Relaxed structures: Mo2Se3Te

In Mo2Se3Te, one Mo atom in 8 (next to 2 Mo, 5 Se and 1 Te) was replaced by In or W. All runs used one cell of 24 atoms, in which the atoms and the lattice relaxed.

Mo2Se3Te (Pm), relaxed in HSE06+D3(BJ):
{"group": "Pm", "cell": {"a": 6.02, "b": 3.258, "c": 6.242, "beta": 90.08}, "sites": [["Mo", "1a", 0.0001, 0, 0.0026], ["Mo", "1b", 0.3698, 0.5, 0.0258], ["Se", "1a", 0.2715, 0, 0.3054], ["Se", "1b", 0.0996, 0.5, 0.7233], ["Se", "1b", 0.7583, 0.5, 0.2229], ["Te", "1a", 0.6195, 0, 0.7556]]}

In substituting for Mo (next to 2 Mo, 5 Se and 1 Te) in Mo2Se3Te (Pm), 1 in 8, relaxed in r2SCAN+D3(BJ):
24
Lattice="-6.2474 0 6.1632 6.1946 0 6.3053 6.221 6.9897 0.071" pbc="T T T"
Te 2.322 3.576 1.594
Se 5.584 5.343 1.816
Se 4.566 3.388 4.418
Se -1.972 0 4.693
Se 1.564 2.055 4.756
Se 7.785 4.935 4.827
Se 1.429 5.261 4.913
In 0.429 0 5.696
Mo 3.881 1.685 6.148
Mo -2.422 2.119 6.167
Mo 3.799 4.87 6.238
Mo 10.102 5.305 6.219
Mo 6.152 3.32 6.336
Mo -0.069 3.669 6.265
Te -3.755 0 7.551
Se -0.715 1.841 7.813
Te 2.296 3.414 7.829
Te 2.436 0 7.866
Se 5.506 5.149 7.884
Se 5.558 1.646 8.05
Se -1.78 0 10.566
Se 4.54 3.601 10.652
Se 1.402 1.729 11.147
Mo -0.071 0 12.435

In substituting for Mo (next to 2 Mo, 5 Se and 1 Te) in Mo2Se3Te (Pm), 1 in 8, relaxed in rVV10:
24
Lattice="-6.3527 0 6.2129 6.3051 0 6.3623 6.3289 7.1202 0.0747" pbc="T T T"
Te 2.364 3.635 1.63
Se 5.673 5.449 1.864
Se 4.652 3.446 4.451
Se -2.027 0 4.722
Se 1.607 2.129 4.775
Se 7.936 4.992 4.85
Se 1.453 5.367 4.946
In 0.458 0 5.637
Mo 3.948 1.714 6.21
Mo -2.456 2.165 6.226
Mo 6.284 0 6.341
Mo -0.071 3.756 6.331
Mo 3.873 4.955 6.3
Mo 10.277 5.406 6.285
Mo 6.258 3.364 6.405
Te -3.812 0 7.644
Te 2.459 0 7.935
Se -0.712 1.876 7.882
Te 2.34 3.485 7.917
Se 5.617 5.244 7.957
Se 5.649 1.671 8.152
Se -1.81 0 10.648
Se 4.628 3.674 10.738
Se 1.429 1.754 11.234

In substituting for Mo (next to 2 Mo, 5 Se and 1 Te) in Mo2Se3Te (Pm), 1 in 8, relaxed in HSE06+D3(BJ):
24
Lattice="-6.158 0 5.8794 6.0908 0 5.9997 6.1244 6.8635 0.0601" pbc="T T T"
Te 2.281 3.519 1.584
Se 5.506 5.244 1.802
Se 4.495 3.323 4.137
Se -1.988 0 4.388
Se 1.556 2.026 4.477
Se 7.68 4.838 4.537
Se 1.416 5.165 4.627
In 0.375 0 5.356
Mo 3.814 1.654 5.858
Mo -2.391 2.079 5.883
Mo 3.733 4.785 5.943
Mo 9.939 5.209 5.918
Mo 6.058 3.274 6.034
Mo -0.067 3.589 5.974
Te -3.709 0 7.243
Te 2.335 0 7.532
Se -0.704 1.795 7.519
Te 2.247 3.345 7.524
Se 5.421 5.068 7.58
Se 5.473 1.619 7.742
Se -1.769 0 10.002
Se 4.461 3.54 10.076
Se 1.382 1.699 10.566
Mo -0.081 0 11.851

W substituting for Mo (next to 2 Mo, 5 Se and 1 Te) in Mo2Se3Te (Pm), 1 in 8, relaxed in r2SCAN+D3(BJ):
24
Lattice="-6.1324 0 6.5832 6.0527 0 6.6926 6.0926 6.6396 0.0547" pbc="T T T"
Te 2.324 3.311 1.563
Se 5.45 4.982 1.794
Se -1.657 0 4.683
Se 4.421 3.314 4.746
Se 1.431 4.984 5.244
Se 1.425 1.659 5.257
Se 7.518 4.981 5.312
Mo -2.283 1.661 6.438
Mo 3.804 1.658 6.5
Mo 3.81 4.979 6.493
W -0.039 0 6.625
Mo -0.042 3.34 6.627
Mo 9.897 4.981 6.555
Mo 6.05 3.299 6.682
Te -3.809 0 8.142
Te 2.283 0 8.206
Te 2.284 3.328 8.201
Se -0.672 1.662 8.37
Se 5.41 1.658 8.432
Se 5.42 4.978 8.425
Se -1.714 0 11.331
Se 4.381 3.326 11.384
Se 1.391 1.656 11.882
Mo -0.085 0 13.268

W substituting for Mo (next to 2 Mo, 5 Se and 1 Te) in Mo2Se3Te (Pm), 1 in 8, relaxed in rVV10:
24
Lattice="-6.2479 0 6.5763 6.1612 0 6.6804 6.2046 6.7552 0.052" pbc="T T T"
Te 2.368 3.37 1.586
Se 5.554 5.07 1.823
Se -1.696 0 4.643
Se 4.494 3.371 4.705
Se 1.447 1.689 5.225
Se 1.454 5.07 5.211
Se 7.652 5.067 5.277
Mo -2.324 1.689 6.429
Mo 3.873 1.688 6.489
Mo 3.88 5.066 6.481
Mo 10.078 5.068 6.541
W -0.044 0 6.614
Mo -0.048 3.403 6.616
Mo 6.154 0 6.672
Mo 6.157 3.352 6.668
Te -3.88 0 8.158
Te 2.323 0 8.221
Te 2.325 3.385 8.214
Se -0.683 1.693 8.39
Se 5.522 5.063 8.442
Se 5.51 1.685 8.451
Se -1.757 0 11.283
Se 4.45 3.384 11.333
Se 1.411 1.685 11.84

W substituting for Mo (next to 2 Mo, 5 Se and 1 Te) in Mo2Se3Te (Pm), 1 in 8, relaxed in HSE06+D3(BJ):
24
Lattice="-6.0724 0 6.2176 5.9666 0 6.2958 6.0195 6.5195 0.0391" pbc="T T T"
Te 2.28 3.252 1.54
Se 5.404 4.891 1.768
Se -1.665 0 4.33
Se 4.345 3.256 4.378
Se 1.409 1.634 4.877
Se 1.41 4.894 4.869
Se 7.428 4.886 4.917
Mo -2.276 1.631 6.077
Mo 3.741 1.63 6.123
Mo 3.744 4.889 6.116
W -0.051 0 6.237
Mo -0.055 3.278 6.24
Mo 9.761 4.889 6.162
Mo 5.965 3.241 6.28
Te -3.792 0 7.756
Te 2.232 0 7.802
Te 2.227 3.267 7.797
Se -0.662 1.634 7.982
Se 5.351 1.628 8.025
Se 5.358 4.886 8.021
Se -1.727 0 10.598
Se 4.292 3.264 10.635
Se 1.357 1.626 11.126
Mo -0.11 0 12.501
